Relaxed structures: Co3In2O8

Films of Co3In2O8 with (110) faces were cut to different thicknesses. Each has the bulk's composition, and bare surfaces. Indices refer to the conventional cell of the ordered crystal (C2/m). The in-plane lattice was held at the bulk's, and all atoms relaxed.

The (110) surface of Co3In2O8 (C2/m), 4.9 Å film, spin-polarized, relaxed in r2SCAN:
13
Lattice="4.8337 -0.0071 0 -1.7505 5.6594 0 0 0 16.9108" pbc="T T F"
O -0.023 4.962 6.544
O 4.033 2.354 6.813
In 0.097 0.438 7.183
Co 0.607 3.486 7.167
O 1.532 1.969 7.751
O 2.216 4.33 7.807
Co 3.087 2.735 8.455
O 3.959 1.14 9.104
O -0.191 3.507 9.16
Co 0.735 1.991 9.744
In 1.244 5.038 9.728
O 2.142 3.115 10.097
O 1.364 0.515 10.367

The (110) surface of Co3In2O8 (C2/m), 4.9 Å film, spin-polarized, relaxed in PBEsol:
13
Lattice="4.8256 0.0002 0 -1.7391 5.6491 0 0 0 16.9108" pbc="T T F"
O 0.009 4.971 6.523
O 4.029 2.384 6.843
In 0.106 0.429 7.169
Co 0.6 3.492 7.191
O 1.543 1.975 7.748
O 2.208 4.31 7.815
Co 3.086 2.736 8.455
O 3.965 1.162 9.096
O -0.196 3.496 9.163
Co 0.747 1.98 9.72
In 1.241 5.042 9.741
O 2.144 3.087 10.068
O 1.338 0.5 10.388

The (110) surface of Co3In2O8 (C2/m), 9.9 Å film, spin-polarized, relaxed in r2SCAN:
26
Lattice="4.8337 -0.0071 0 -1.7505 5.6594 0 0 0 21.8534" pbc="T T F"
O -0.042 4.965 6.5
O 4 2.363 6.804
In 0.063 0.414 7.201
Co 0.564 3.509 7.189
O 2.171 4.317 7.842
O 1.429 1.95 7.929
Co 3.076 2.713 8.438
O 3.934 1.147 9.052
O -0.201 3.573 9.08
Co 0.642 2.011 9.733
In 1.297 5.053 9.87
O 2.169 3.04 10.078
O 1.299 0.408 10.382
O 0.046 2.151 11.472
O 2.26 5.171 11.775
In 3.132 3.158 11.984
Co 0.703 0.548 12.121
O 2.245 1.405 12.801
O -0.204 4.645 12.773
Co 1.353 5.498 13.415
O -0.083 0.61 13.924
O 2.258 3.895 14.011
In 1.282 2.145 14.652
Co -0.969 4.71 14.665
O 2.179 0.189 15.049
O -0.362 3.253 15.353

The (110) surface of Co3In2O8 (C2/m), 9.9 Å film, spin-polarized, relaxed in PBEsol:
26
Lattice="4.8256 0.0002 0 -1.7391 5.6491 0 0 0 21.8534" pbc="T T F"
O -0.026 4.998 6.493
O 3.978 2.406 6.821
In 0.064 0.426 7.167
Co 0.547 3.526 7.216
O 2.154 4.315 7.849
O 1.426 1.978 7.958
Co 3.073 2.734 8.435
O 3.932 1.18 9.044
O -0.212 3.566 9.12
Co 0.638 2.019 9.732
In 1.308 5.071 9.865
O 2.16 3.039 10.076
O 1.28 0.418 10.374
O 0.067 2.139 11.48
O 2.274 5.168 11.777
In 3.126 3.136 11.988
Co 0.709 0.538 12.122
O -0.18 4.64 12.733
O 2.24 1.378 12.81
Co 1.361 5.473 13.419
O -0.079 0.58 13.896
O 2.28 3.892 14.004
Co -0.939 4.681 14.637
In 1.283 2.132 14.687
O 2.194 0.152 15.032
O -0.366 3.208 15.36

The (110) surface of Co3In2O8 (C2/m), 14.8 Å film, spin-polarized, relaxed in r2SCAN:
39
Lattice="4.8337 -0.0071 0 -1.7505 5.6594 0 0 0 26.7961" pbc="T T F"
O -0.038 4.959 6.501
O 4.002 2.356 6.81
In 0.068 0.408 7.196
Co 0.568 3.5 7.191
O 2.175 4.309 7.844
O 1.433 1.939 7.939
Co 3.079 2.705 8.443
O 3.939 1.139 9.056
O -0.197 3.566 9.085
Co 0.643 2.004 9.743
In 1.293 5.046 9.856
O 2.169 3.032 10.086
O 1.311 0.418 10.418
O 0.039 2.166 11.474
O 2.231 5.186 11.755
In 3.099 3.135 12.012
Co 0.676 0.561 12.147
O 2.201 1.397 12.853
O -0.294 4.64 12.9
Co 1.341 5.477 13.398
O -0.107 0.661 13.896
O 2.232 3.897 13.943
Co -1.077 4.74 14.649
In 1.334 2.159 14.784
O 2.202 0.108 15.041
O -0.439 3.135 15.322
O 3.122 4.876 16.378
O 2.264 2.262 16.71
In 3.14 0.248 16.941
Co 3.79 3.29 17.054
O -0.203 1.735 17.711
O 0.494 4.154 17.74
Co 1.354 2.589 18.353
O 3 3.355 18.857
O 2.258 0.985 18.952
Co 3.865 1.794 19.605
In -0.469 4.893 19.6
O 0.431 2.937 19.986
O 4.471 0.334 20.295

The (110) surface of Co3In2O8 (C2/m), 14.8 Å film, spin-polarized, relaxed in PBEsol:
39
Lattice="4.8256 0.0002 0 -1.7391 5.6491 0 0 0 26.7961" pbc="T T F"
O -0.023 4.998 6.49
O 3.979 2.407 6.822
In 0.068 0.427 7.164
Co 0.55 3.524 7.212
O 2.156 4.316 7.847
O 1.428 1.976 7.962
Co 3.073 2.735 8.435
O 3.935 1.183 9.043
O -0.21 3.568 9.114
Co 0.638 2.021 9.738
In 1.298 5.079 9.848
O 2.158 3.046 10.078
O 1.283 0.425 10.409
O 0.055 2.162 11.477
O 2.234 5.194 11.765
In 3.093 3.13 12
Co 0.672 0.564 12.152
O 2.199 1.39 12.859
O -0.284 4.646 12.903
Co 1.347 5.471 13.398
O -0.108 0.647 13.894
O 2.235 3.903 13.937
Co -1.064 4.729 14.644
In 1.34 2.163 14.796
O 2.199 0.099 15.031
O -0.447 3.131 15.319
O 3.15 4.868 16.387
O 2.276 2.247 16.718
In 3.136 0.215 16.948
Co 3.796 3.272 17.058
O -0.182 1.725 17.682
O 0.499 4.111 17.753
Co 1.36 2.558 18.361
O 3.006 3.318 18.834
O 2.278 0.977 18.949
Co 3.884 1.769 19.584
In -0.46 4.866 19.632
O 0.455 2.886 19.974
O 4.456 0.296 20.306
